Relaxed structures: Hf3V2Se10

In Hf3V2Se10, one Se atom in 20 (site 4 of 5) was replaced by S or Bi. All runs used one cell of 30 atoms, in which the atoms and the lattice relaxed.

Hf3V2Se10 (P-1), spin-polarized, relaxed in rVV10:
{"group": "P-1", "cell": {"a": 3.663, "b": 8.844, "c": 11.481, "alpha": 76.86, "beta": 80.83, "gamma": 89.99}, "sites": [["Hf", "1c", 0, 0.5, 0], ["Hf", "2i", 0.1966, 0.1031, 0.6067], ["Se", "2i", 0.0191, 0.2121, 0.962], ["Se", "2i", 0.1797, 0.3912, 0.6404], ["Se", "2i", 0.2151, 0.8093, 0.57], ["Se", "2i", 0.3897, 0.9842, 0.2203], ["Se", "2i", 0.4128, 0.4128, 0.1747], ["V", "2i", 0.4015, 0.6956, 0.1971]]}

S substituting for Se (site 4 of 5) in Hf3V2Se10 (P-1), 1 in 20, spin-polarized, relaxed in rVV10:
30
Lattice="-0.0061 7.3438 0.0008 1.9365 -0.0024 -8.5756 -11.3221 -1.8262 0.0735" pbc="T T T"
Se -6.932 3.702 -8.379
S -6.82 -0.021 -8.237
Hf -5.124 5.551 -7.678
Hf -5.197 1.807 -7.619
Se -3.307 0.008 -6.905
Se -3.326 3.674 -6.897
Se -9.296 1.836 -6.705
Se -9.413 5.529 -6.715
V -7.728 -0.147 -5.927
V -7.721 3.865 -5.922
Se -6.138 1.863 -5.189
Se -6.031 5.507 -5.125
Se -0.845 1.849 -5.024
Se -0.84 5.492 -5.024
Hf -10.293 1.846 -4.31
Hf 0.908 -0.002 -4.213
Se -8.541 -0.004 -3.495
Se -8.555 3.695 -3.491
Se -3.359 3.669 -3.367
Se -3.243 -0.009 -3.307
V -1.647 1.999 -2.599
V -1.664 5.328 -2.585
Se -0.078 0.003 -1.814
Se 0.034 3.659 -1.802
Se -6.097 1.833 -1.602
Se -6.105 5.512 -1.611
Hf -4.238 0.013 -0.894
Hf -4.316 3.658 -0.823
Se -2.48 1.859 -0.122
Se -2.478 5.484 -0.139
